Relaxed structures: Ga2Al2AsSb3

One point defect at a time was put into Ga2Al2AsSb3: As vacancy; Ga-on-As antisite; Ga interstitial. The perfect cell has 32 atoms. Its lattice was held, and the atoms relaxed.

Ga2Al2AsSb3 (C2), relaxed in r2SCAN+D4:
{"group": "C2", "cell": {"a": 13.43, "b": 6.013, "c": 6.013, "beta": 116.58}, "sites": [["Al", "4c", 0.1196, 0.1116, 0.3833], ["As", "2b", 0, 0.8732, 0.5], ["Ga", "4c", 0.1212, 0.6378, 0.8588], ["Sb", "2a", 0, 0.3776, 0], ["Sb", "4c", 0.25, 0.3752, 0.7505]]}

A neutral As vacancy in Ga2Al2AsSb3 (C2), 32-atom cell, relaxed in r2SCAN:
{"group": "C2", "cell": {"a": 12.073, "b": 12.073, "c": 13.482, "beta": 116.58}, "sites": [["Al", "4c", 0.0518, 0.9375, 0.3791], ["Al", "4c", 0.0567, 0.2024, 0.8747], ["Al", "4c", 0.0591, 0.6925, 0.88], ["Al", "4c", 0.0706, 0.4691, 0.4043], ["As", "2a", 0, 0.3143, 0], ["As", "2a", 0, 0.8122, 0], ["As", "2b", 0, 0.0637, 0.5], ["Ga", "4c", 0.1752, 0.1878, 0.6225], ["Ga", "4c", 0.1754, 0.6529, 0.5997], ["Ga", "4c", 0.1785, 0.9339, 0.1196], ["Ga", "4c", 0.1832, 0.4252, 0.1296], ["Sb", "4c", 0.1142, 0.3301, 0.74], ["Sb", "4c", 0.1174, 0.0583, 0.2489], ["Sb", "4c", 0.1281, 0.7942, 0.7391], ["Sb", "4c", 0.1292, 0.5656, 0.2541], ["Sb", "4c", 0.2466, 0.0616, 0.9919], ["Sb", "4c", 0.2493, 0.312, 0.501]]}

A neutral As vacancy in Ga2Al2AsSb3 (C2), 32-atom cell, relaxed in PBEsol:
{"group": "C2", "cell": {"a": 12.038, "b": 12.039, "c": 13.441, "beta": 116.6}, "sites": [["Al", "4c", 0.0517, 0.9351, 0.38], ["Al", "4c", 0.0561, 0.2049, 0.8723], ["Al", "4c", 0.0593, 0.6913, 0.8801], ["Al", "4c", 0.073, 0.4782, 0.4123], ["As", "2a", 0, 0.3148, 0], ["As", "2a", 0, 0.8121, 0], ["As", "2b", 0, 0.064, 0.5], ["Ga", "4c", 0.1721, 0.645, 0.594], ["Ga", "4c", 0.1744, 0.1902, 0.6224], ["Ga", "4c", 0.1785, 0.9346, 0.1193], ["Ga", "4c", 0.1848, 0.4234, 0.1325], ["Sb", "4c", 0.1105, 0.3356, 0.7364], ["Sb", "4c", 0.1164, 0.0576, 0.2493], ["Sb", "4c", 0.1282, 0.7886, 0.736], ["Sb", "4c", 0.1304, 0.5657, 0.2559], ["Sb", "4c", 0.2451, 0.061, 0.989], ["Sb", "4c", 0.2472, 0.3115, 0.4976]]}

A neutral As vacancy in Ga2Al2AsSb3 (C2), 32-atom cell, relaxed in r2SCAN+D4:
{"group": "C2", "cell": {"a": 12.026, "b": 12.026, "c": 13.43, "beta": 116.58}, "sites": [["Al", "4c", 0.0513, 0.9365, 0.3792], ["Al", "4c", 0.0564, 0.2035, 0.8737], ["Al", "4c", 0.0593, 0.692, 0.8801], ["Al", "4c", 0.0723, 0.4728, 0.4076], ["As", "2a", 0, 0.3143, 0], ["As", "2a", 0, 0.8121, 0], ["As", "2b", 0, 0.0637, 0.5], ["Ga", "4c", 0.1746, 0.1888, 0.6226], ["Ga", "4c", 0.1747, 0.6498, 0.5972], ["Ga", "4c", 0.1785, 0.9342, 0.1194], ["Ga", "4c", 0.1838, 0.4243, 0.1307], ["Sb", "4c", 0.1126, 0.3325, 0.7386], ["Sb", "4c", 0.1167, 0.0579, 0.2491], ["Sb", "4c", 0.1282, 0.7918, 0.7379], ["Sb", "4c", 0.1298, 0.5658, 0.2546], ["Sb", "4c", 0.246, 0.0614, 0.9906], ["Sb", "4c", 0.2489, 0.3119, 0.5003]]}

A neutral Ga-on-As antisite in Ga2Al2AsSb3 (C2), 32-atom cell, relaxed in r2SCAN:
32
Lattice="2.6987 6.0364 -5.3995 -2.6987 6.0364 5.3995 13.4823 0 -0.0056" pbc="T T T"
Ga 7.401 6.899 -4.621
Sb 5.402 5.26 -4.074
Al 3.296 6.688 -3.313
As 1.349 5.27 -2.7
Ga 8.091 8.29 -2.703
Al 6.172 3.692 -2.069
Al 12.885 6.688 -2.092
Sb 4.052 2.25 -1.376
Sb 10.779 5.26 -1.331
Sb 4.024 8.305 -1.333
Ga 2.049 3.856 -0.772
Ga 8.78 6.899 -0.784
Ga 1.968 9.858 -0.759
Sb 0.064 2.277 0.025
Sb 6.762 5.299 0.005
Sb 13.419 8.313 -0.03
Sb 6.721 11.335 -0.01
Ga 11.514 3.821 0.754
Ga 4.745 6.865 0.762
Ga 11.433 9.893 0.766
Sb 9.458 2.269 1.328
Sb 2.685 5.315 1.335
Sb 9.43 8.287 1.37
Al 0.548 6.723 2.035
Al 7.361 3.703 2.089
Al 7.311 9.728 2.064
As -1.349 5.262 2.7
As 5.392 8.29 2.697
Al 3.422 3.703 3.305
Al 10.235 6.723 3.359
Sb 8.098 5.315 4.059
Ga 6.039 6.865 4.632

A neutral Ga-on-As antisite in Ga2Al2AsSb3 (C2), 32-atom cell, relaxed in PBEsol:
32
Lattice="2.6914 6.0195 -5.3835 -2.6914 6.0195 5.3835 13.4412 0 -0.0078" pbc="T T T"
Ga 7.377 6.884 -4.606
Sb 5.391 5.244 -4.067
Al 3.29 6.667 -3.301
As 1.346 5.252 -2.692
Ga 8.066 8.261 -2.696
Al 6.156 3.685 -2.06
Al 12.842 6.667 -2.09
Sb 4.042 2.242 -1.373
Sb 10.742 5.244 -1.324
Sb 4.013 8.285 -1.327
Ga 2.049 3.847 -0.77
Ga 8.755 6.884 -0.785
Ga 1.959 9.825 -0.757
Sb 0.072 2.275 0.029
Sb 6.749 5.288 0.007
Sb 13.369 8.294 -0.037
Sb 6.692 11.308 -0.015
Ga 11.483 3.806 0.749
Ga 4.734 6.845 0.758
Ga 11.392 9.867 0.763
Sb 9.428 2.265 1.319
Sb 2.679 5.304 1.329
Sb 9.399 8.262 1.365
Al 0.543 6.706 2.023
Al 7.332 3.687 2.086
Al 7.286 9.704 2.053
As -1.346 5.241 2.692
As 5.375 8.264 2.688
Al 3.418 3.687 3.29
Al 10.207 6.706 3.353
Sb 8.071 5.304 4.046
Ga 6.016 6.845 4.618

A neutral Ga-on-As antisite in Ga2Al2AsSb3 (C2), 32-atom cell, relaxed in r2SCAN+D4:
32
Lattice="2.6884 6.0132 -5.3786 -2.6884 6.0132 5.3786 13.4305 0 -0.0058" pbc="T T T"
Ga 7.372 6.874 -4.601
Sb 5.383 5.24 -4.059
Al 3.283 6.661 -3.3
As 1.344 5.249 -2.689
Ga 8.059 8.259 -2.692
Al 6.149 3.678 -2.06
Al 12.836 6.661 -2.084
Sb 4.037 2.241 -1.37
Sb 10.736 5.24 -1.325
Sb 4.01 8.273 -1.328
Ga 2.042 3.842 -0.77
Ga 8.747 6.874 -0.784
Ga 1.96 9.819 -0.757
Sb 0.064 2.269 0.025
Sb 6.738 5.28 0.004
Sb 13.366 8.282 -0.031
Sb 6.693 11.293 -0.01
Ga 11.47 3.806 0.752
Ga 4.728 6.839 0.759
Ga 11.388 9.855 0.764
Sb 9.421 2.26 1.322
Sb 2.676 5.295 1.329
Sb 9.393 8.254 1.365
Al 0.545 6.697 2.026
Al 7.331 3.687 2.081
Al 7.282 9.691 2.055
As -1.344 5.24 2.689
As 5.371 8.257 2.686
Al 3.412 3.687 3.292
Al 10.197 6.697 3.346
Sb 8.066 5.295 4.044
Ga 6.014 6.839 4.614

A neutral Ga interstitial in Ga2Al2AsSb3 (C2), 32-atom cell, relaxed in r2SCAN:
33
Lattice="2.6987 6.0364 -5.3995 -2.6987 6.0364 5.3995 13.4823 0 -0.0056" pbc="T T T"
Sb 5.391 5.27 -4.034
Al 3.295 6.693 -3.284
As 8.011 8.326 -2.772
As 1.353 5.293 -2.66
Al 6.183 3.665 -2.095
Al 12.924 6.725 -2.023
Sb 4.052 2.273 -1.373
Sb 10.786 5.28 -1.372
Sb 4.042 8.309 -1.333
Ga 2.064 3.874 -0.756
Ga 8.699 6.968 -0.85
Ga 2.02 9.882 -0.744
Sb 0.135 2.206 -0.006
Sb 6.704 5.276 -0.02
Sb -0.004 8.333 0.024
Sb 6.701 11.334 0
Ga 4.683 0.826 0.721
Ga 11.61 3.735 0.72
Ga 4.719 6.889 0.771
Ga 11.49 9.912 0.8
Ga 9.365 5.239 1.236
Sb 2.692 5.311 1.348
Sb 9.421 8.363 1.349
Sb 9.437 2.221 1.353
Al 7.265 3.668 2.099
Al 0.571 6.717 2.064
Al 7.278 9.746 2.056
As -1.326 5.242 2.698
As 5.401 8.285 2.706
Al 3.422 3.726 3.323
Al 10.21 6.704 3.323
Sb 8.052 5.292 4.102
Ga 6.005 6.86 4.637

A neutral Ga interstitial in Ga2Al2AsSb3 (C2), 32-atom cell, relaxed in PBEsol:
33
Lattice="2.6914 6.0195 -5.3835 -2.6914 6.0195 5.3835 13.4412 0 -0.0078" pbc="T T T"
Sb 5.376 5.253 -4.031
Al 3.286 6.662 -3.259
As 7.983 8.291 -2.771
As 1.341 5.263 -2.667
Al 6.163 3.655 -2.092
Al 12.885 6.707 -2.028
Sb 4.039 2.264 -1.373
Sb 10.757 5.261 -1.372
Sb 4.021 8.287 -1.325
Ga 8.678 6.936 -0.853
Ga 2.074 3.88 -0.758
Ga 2 9.862 -0.75
Sb 0.167 2.221 0.029
Sb 6.668 5.277 -0.028
Sb -0.002 8.304 0.017
Sb 6.683 11.296 -0.007
Ga 4.669 0.817 0.711
Ga 11.57 3.718 0.706
Ga 4.697 6.882 0.779
Ga 11.453 9.87 0.782
Sb 9.41 2.215 1.337
Ga 9.355 5.246 1.255
Sb 2.68 5.302 1.349
Sb 9.398 8.323 1.346
Al 7.261 9.714 2.044
Al 7.243 3.658 2.079
Al 0.55 6.697 2.058
As 12.089 5.229 2.676
As 5.39 8.259 2.704
Al 3.407 3.708 3.31
Al 10.188 6.723 3.364
Sb 8.035 5.275 4.079
Ga 5.989 6.831 4.622

A neutral Ga interstitial in Ga2Al2AsSb3 (C2), 32-atom cell, relaxed in r2SCAN+D4:
33
Lattice="2.6884 6.0132 -5.3786 -2.6884 6.0132 5.3786 13.4305 0 -0.0058" pbc="T T T"
Sb 5.37 5.25 -4.018
Al 3.281 6.667 -3.269
As 7.978 8.295 -2.762
As 1.346 5.273 -2.648
Al 6.162 3.649 -2.088
Al 12.874 6.7 -2.013
Sb 4.038 2.265 -1.369
Sb 10.743 5.26 -1.366
Sb 4.026 8.277 -1.326
Ga 2.058 3.86 -0.753
Ga 8.663 6.943 -0.848
Ga 2.012 9.845 -0.742
Sb 0.14 2.194 -0.009
Sb 6.679 5.253 -0.021
Sb -0.005 8.303 0.025
Sb 6.673 11.293 0.001
Ga 4.663 0.825 0.719
Ga 11.571 3.716 0.715
Ga 4.704 6.861 0.768
Ga 11.445 9.875 0.798
Ga 9.329 5.215 1.228
Sb 9.402 2.213 1.348
Sb 2.682 5.292 1.342
Sb 9.383 8.333 1.343
Al 7.249 9.71 2.048
Al 7.236 3.653 2.092
Al 0.568 6.691 2.055
As -1.321 5.219 2.685
As 5.383 8.252 2.695
Al 3.408 3.713 3.311
Al 10.17 6.676 3.306
Sb 8.02 5.273 4.088
Ga 5.98 6.834 4.621
